Computed properties of CsKCd2As2 (P4mm)

CsKCd2As2 was derived from RbKCd2As2 (P4mm) by replacing Rb by Cs.

Structure relaxed by r2SCAN in the program VASP. Also run on that structure: the hybrid HSE06 (VASP). Relaxed separately: PBEsol (VASP).

Computing times, on virtual CPUs of a shared Intel Xeon server
Method | k-points | One run
r2SCAN (VASP) | 6×6×3 | not given
PBEsol (VASP) | 6×6×3 | not given
rSCAN (GPAW) | 6×6×3 | 1.9 min on 2 CPUs
mTASK (VASP) | 6×6×3 | not given
HSEsol (VASP) | 3×3×2 | not given
HSE06 (VASP) | 3×3×2 | not given
One run is the wall time to compute the 6-atom cell from scratch, at fixed geometry with those k-points, plus any analysis of its bands, orbitals and charges, which differs between methods.

For the thermal conductivity, force constants were fitted to randomly displaced supercells, with k-meshes of their own, for the phonons' Boltzmann equation with three-phonon, four-phonon and isotope scattering. The crystal is perfect, ordered and at its 0 K volume, and conduction and scattering by electrons are left out. With r2SCAN or PBEsol, half of about 90 measured crystals came within a fifth and nine in ten within a factor of 2, not counting the softest and most anharmonic, for which no value is given. Heat that tunnels between modes is added, by Wigner's formula. Where no program gave Born charges under r2SCAN, PBEsol's were used, which in eleven tests changed a value by up to 4%. A random alloy can conduct several times less than an ordered one, and tens of times less if its masses differ widely. A learned potential lacks long-range dipole forces, and is typically 10 to 25% from DFT.

Tetragonal, P4mm (No. 99), with a = 4.619 Å, c = 8.577 Å
K 1b (1/2, 1/2, 0.326)
As 1a (0, 0, 0.451), 1b (1/2, 1/2, 0.827)
Cs 1a (0, 0, 0.007)
Cd 2c (0, 1/2, 0.643)

Property | r2SCAN | HSE06 | PBEsol
Band gap (eV) | 0.58 | 0.79 | 0.16
Formation energy (eV/atom) | −0.540 | n/a | −0.407
Volume per atom (Å³) | 30.50 | n/a | 29.32
Mean lattice thermal conductivity at 300 K (W/(m K)) | 1.52 | n/a | 1.57

In r2SCAN the gap is indirect; the valence edge is mainly As p. mTASK in the program VASP disagrees on the band gap, giving 1.22 eV.

At 0 K, r2SCAN finds no imaginary vibration at the zone centre.